Crystal record: TaWRu4Ag2 (C2/m)

TaWRu4Ag2 was modelled from TaWRu4Ir2 (C2/m; itself made from TaRu3 by substitution) by replacing Ir by Ag.

The geometry is from r2SCAN (500 eV cutoff) under symmetry constraints. Values from the hybrid HSE06 and PBEsol follow a separate relaxation.

Computing times, on virtual CPUs of a shared AMD EPYC server
Method | k-points | One run
r2SCAN | 8×8×8 | 2.3 min on 1 CPU
PBEsol | 8×8×8 | 96 s on 1 CPU
r2SCAN+SOC | 8×8×8 | 82 s on 4 CPUs
HSE06 | 7×7×7 | 49 s on 8 CPUs
One run is the wall time to compute the 8-atom cell from scratch, at fixed geometry with those k-points, plus any analysis of its bands, orbitals and charges, which differs between methods.

HSE06 tends to make a metal's bands too wide and its moments too large, so a GGA is often nearer to measurement. The density of states is a broadened average over interpolated bands, and can be 20% or more from the value at the Fermi level itself.

The crystal is monoclinic (C2/m). Its primitive cell in extended XYZ format, in Å:
8
Lattice="4.8457 -2.7281 0.1081 4.8457 2.7281 0.1081 -3.129 0 4.4402" pbc="T T T"
Ru 2.423 -1.364 0.054
Ru 0 0 0
Ru 3.281 0 2.328
Ru 2.423 1.364 0.054
Ta -1.564 0 2.22
W 4.846 0 0.108
Ag 0.858 -1.364 2.274
Ag 0.858 1.364 2.274

Formation energy (eV/atom): r2SCAN gives 0.245, HSE06 gives 0.248, PBEsol gives 0.210
Volume per atom (Å³): r2SCAN gives 14.90, HSE06 gives 14.73, PBEsol gives 14.68
Bulk modulus (GPa): PBEsol gives 271
Density of states at E_F (states/eV per atom): r2SCAN gives 0.76, HSE06 gives 0.49, PBEsol gives 0.78
Shear modulus (GPa): PBEsol gives 130
Debye temperature from elasticity (K): PBEsol gives 415

It has no band gap in r2SCAN, and the states at the Fermi level are mainly Ru d. It has none in HSE06 either.

At 0 K, PBEsol finds it unstable, with imaginary vibration at the zone centre (down to 44i cm⁻¹). In r2SCAN it is unstable against its elements.